Relaxed structures: VCl3

In VCl3, every Cl atom was replaced by F, Br or I. Each began in the structure of VCl3, and the atoms and the lattice relaxed within its symmetry.

VCl3 (C2/m), spin-polarized, relaxed in r2SCAN+D3(BJ) (our DFT code):
{"group": "C2/m", "cell": {"a": 6.006, "b": 10.393, "c": 6.12, "beta": 108.84}, "sites": [["Cl", "4i", 0.2285, 0, 0.2343], ["Cl", "8j", 0.2495, 0.3266, 0.2316], ["V", "4g", 0, 0.1663, 0]]}

VCl3 (C2/m), spin-polarized, relaxed in LDA (CP2K):
{"group": "C2/m", "cell": {"a": 5.778, "b": 10.009, "c": 5.912, "beta": 108.71}, "sites": [["Cl", "4i", 0.2353, 0, 0.2415], ["Cl", "8j", 0.2498, 0.1716, 0.76], ["V", "4g", 0, 0.1665, 0]]}

VF3 (C2/m), spin-polarized, relaxed in r2SCAN+D3(BJ) (our DFT code):
{"group": "C2/m", "cell": {"a": 5.389, "b": 8.854, "c": 4.788, "beta": 113.07}, "sites": [["F", "4i", 0.2135, 0, 0.2185], ["F", "8j", 0.2375, 0.1866, 0.7662], ["V", "4g", 0, 0.1722, 0]]}

VF3 (C2/m), spin-polarized, relaxed in rVV10 (our DFT code):
{"group": "C2/m", "cell": {"a": 5.472, "b": 8.97, "c": 4.806, "beta": 113.13}, "sites": [["F", "4i", 0.2088, 0, 0.2269], ["F", "8j", 0.2358, 0.1868, 0.7657], ["V", "4g", 0, 0.1721, 0]]}

VF3 (C2/m), spin-polarized, relaxed in LDA (CP2K):
{"group": "C2/m", "cell": {"a": 5.191, "b": 8.931, "c": 4.517, "beta": 112.07}, "sites": [["F", "4i", 0.2066, 0, 0.2426], ["F", "8j", 0.2382, 0.1839, 0.7637], ["V", "4g", 0, 0.1661, 0]]}

VBr3 (C2/m), spin-polarized, relaxed in r2SCAN+D3(BJ) (our DFT code):
{"group": "C2/m", "cell": {"a": 6.368, "b": 11.063, "c": 6.49, "beta": 108.71}, "sites": [["Br", "4i", 0.2291, 0, 0.2379], ["Br", "8j", 0.2489, 0.3276, 0.2334], ["V", "4g", 0, 0.166, 0]]}

VBr3 (C2/m), spin-polarized, relaxed in rVV10 (our DFT code):
{"group": "C2/m", "cell": {"a": 6.407, "b": 11.072, "c": 6.478, "beta": 109.27}, "sites": [["Br", "4i", 0.232, 0, 0.2448], ["Br", "8j", 0.2469, 0.1737, 0.7605], ["V", "4g", 0, 0.1659, 0]]}

VBr3 (C2/m), spin-polarized, relaxed in LDA (CP2K):
{"group": "C2/m", "cell": {"a": 6.207, "b": 10.747, "c": 6.316, "beta": 108.93}, "sites": [["Br", "4i", 0.2324, 0, 0.2422], ["Br", "8j", 0.2479, 0.1732, 0.7603], ["V", "4g", 0, 0.1664, 0]]}

VI3 (C2/m), spin-polarized, relaxed in r2SCAN+D3(BJ) (our DFT code):
{"group": "C2/m", "cell": {"a": 6.996, "b": 12.021, "c": 7.094, "beta": 107.99}, "sites": [["I", "4i", 0.222, 0, 0.2374], ["I", "8j", 0.2436, 0.1777, 0.7634], ["V", "4g", 0, 0.1656, 0]]}

VI3 (C2/m), spin-polarized, relaxed in rVV10 (our DFT code):
{"group": "C2/m", "cell": {"a": 6.958, "b": 12.065, "c": 6.995, "beta": 109.45}, "sites": [["I", "4i", 0.2321, 0, 0.2461], ["I", "8j", 0.2453, 0.1741, 0.7585], ["V", "4g", 0, 0.1661, 0]]}

VI3 (C2/m), spin-polarized, relaxed in LDA (CP2K):
{"group": "C2/m", "cell": {"a": 6.777, "b": 11.744, "c": 6.852, "beta": 109.06}, "sites": [["I", "4i", 0.2306, 0, 0.2425], ["I", "8j", 0.2466, 0.1742, 0.7597], ["V", "4g", 0, 0.1666, 0]]}

VBr3 (C2/m), held on the lattice of VCl3, spin-polarized, relaxed in r2SCAN+D3(BJ) (our DFT code):
{"group": "C2/m", "cell": {"a": 6.006, "b": 10.391, "c": 6.121, "beta": 108.85}, "sites": [["Br", "4i", 0.2499, 0.5, 0.7388], ["Br", "8j", 0.2452, 0.3319, 0.2496], ["V", "4g", 0, 0.1613, 0]]}

VBr3 (C2/m), held on the lattice of VCl3, spin-polarized, relaxed in rVV10 (our DFT code):
{"group": "C2/m", "cell": {"a": 6.046, "b": 10.295, "c": 6.122, "beta": 109.52}, "sites": [["Br", "4i", 0.2391, 0.5, 0.7336], ["Br", "8j", 0.248, 0.3341, 0.2523], ["V", "4g", 0, 0.1587, 0]]}

VBr3 (C2/m), held on the lattice of VCl3, spin-polarized, relaxed in LDA (CP2K):
{"group": "C2/m", "cell": {"a": 5.78, "b": 10.006, "c": 5.913, "beta": 108.74}, "sites": [["Br", "4i", 0.2415, 0.5, 0.7473], ["Br", "8j", 0.2484, 0.1627, 0.7381], ["V", "4g", 0, 0.1705, 0]]}
